Hexagonal BiTlSeTe from first principles

BiTlSeTe was modelled from YTlSeTe (P-6m2) by replacing Y by Bi.

HSE06: hybrid DFT (VASP), gave the structure
r2SCAN: meta-GGA DFT (VASP), relaxed for itself
PET-OMat-S: machine-learned potential, relaxed for itself
r2SCAN+rVV10: meta-GGA DFT (VASP), relaxed for itself

Computing times, on virtual CPUs of a shared Intel Xeon server
Method | k-points | One run
HSE06 (VASP) | 3×3×1 | 3.8 min on 2 CPUs
r2SCAN (VASP) | 7×7×2 | 4 min on 1 CPU
r2SCAN+rVV10 (VASP) | 7×7×2 | 9.1 min on 8 CPUs
B3LYP (VASP) | 4×4×1 | 3 min on 16 CPUs
PET-OMat-S | n/a | under 1 s on 1 CPU
One run is the wall time to compute the 8-atom cell from scratch, at fixed geometry with those k-points, plus any analysis of its bands, orbitals and charges, which differs between methods. Semilocal runs correct the energies, forces and stresses of HSE06 (VASP) and B3LYP (VASP) for a coarse k-mesh, and a single run's time leaves them out.

Spin-orbit coupling is left out of the properties listed below, though the crystal holds Bi, Te and Tl. The HSE06 k-mesh is coarse, which can put its gap about 0.1 eV off.

Property | HSE06 | r2SCAN | PET-OMat-S | r2SCAN+rVV10
Band gap (eV) | 1.03 | 0.86 | n/a | 0.72
Formation energy (eV/atom) | −0.397 | −0.417 | −0.364 | −0.410
Volume per atom (Å³) | 32.65 | 32.94 | 33.63 | 32.22
Bulk modulus (GPa) | 35 | 35 | 31 | n/a
Harmonic-mean hole mass (m_e) | n/a | 0.20 | n/a | n/a
Shear modulus (GPa) | 18 | 17 | 14 | n/a
Debye temperature from elasticity (K) | 155 | 154 | 138 | n/a
Highest TO phonon at Γ (cm⁻¹) | n/a | n/a | 147 | n/a

In HSE06 the valence edge is mainly Te p, Se p and Tl s. LDA in the program GPAW disagrees on the band gap, giving 0.17 eV. The hybrid B3LYP in the program VASP disagrees on the band gap, giving 1.56 eV.

At 0 K, PBEsol in the program VASP finds no imaginary vibration at the zone centre.

The crystal is hexagonal (P-6m2). Its primitive cell in POSCAR format:
BiTlSeTe
1.0
4.3729 0 0
-2.1865 3.7871 0
0 0 15.77
Se Bi Te Tl
2 2 2 2
Direct
0.3333 0.6667 0.1365
0.3333 0.6667 0.8635
0.6667 0.3333 0.236
0.6667 0.3333 0.764
0 0 0.3524
0 0 0.6476
0 0 0
0.3333 0.6667 0.5

Bi has 3 Se at 2.97 and 3 Te at 3.12 Å.